Trigonal LaNiPtGa from first principles

LaNiPtGa was derived from LaNiCuGa (R3m) by replacing Cu by Pt.

Method
We optimised the atoms and lattice with plane-wave r2SCAN, keeping the symmetry. For comparison we relaxed it with the hybrid HSE06, PBEsol and the machine-learned potential SevenNet-0.

Computing times, on virtual CPUs of a shared AMD EPYC server
Method | k-points | One run
r2SCAN | 10×10×10 | 78 s on 1 CPU
PBEsol | 10×10×10 | 42 s on 1 CPU
r2SCAN+rVV10 | 10×10×10 | 40 s on 1 CPU
HSE06 | 8×8×8 | 98 s on 4 CPUs
SevenNet-0 | n/a | under 1 s on 1 CPU
One run is the wall time to compute the 4-atom cell from scratch, at fixed geometry with those k-points, plus any analysis of its bands, orbitals and charges, which differs between methods.

The properties listed below are for a state with no moment on Ni. HSE06 tends to make a metal's bands too wide and its moments too large, so a GGA is often nearer to measurement. The density of states is a broadened average over interpolated bands, and can be 20% or more from the value at the Fermi level itself.

Properties
Formation energy (eV/atom): r2SCAN gives −0.803, HSE06 gives −0.857, PBEsol gives −0.741, SevenNet-0 gives −0.793
Volume per atom (Å³): r2SCAN gives 19.75, HSE06 gives 19.71, PBEsol gives 19.18, SevenNet-0 gives 20.05
Bulk modulus (GPa): PBEsol gives 99, SevenNet-0 gives 99
Density of states at E_F (states/eV per atom): r2SCAN gives 0.60, HSE06 gives 0.48, PBEsol gives 0.61
Shear modulus (GPa): PBEsol gives 33, SevenNet-0 gives 26
Debye temperature from elasticity (K): PBEsol gives 228, SevenNet-0 gives 205
Highest phonon at Γ (cm⁻¹): r2SCAN gives 224, HSE06 gives 215, PBEsol gives 228, SevenNet-0 gives 214

It has no band gap in r2SCAN. It has none in HSE06 either.

Stability
At 0 K, r2SCAN finds no imaginary vibration at the zone centre.

Structure
data_LaNiPtGa
_symmetry_space_group_name_H-M 'R3m'
_symmetry_Int_Tables_number 160
_cell_length_a 4.271
_cell_length_b 4.271
_cell_length_c 15.001
_cell_angle_alpha 90
_cell_angle_beta 90
_cell_angle_gamma 120
loop_
_atom_site_label
_atom_site_fract_x
_atom_site_fract_y
_atom_site_fract_z
Ni1 0 0 0.8003
Pt1 0 0 0.2023
Ga1 0 0 0.4928
La1 0 0 0.9978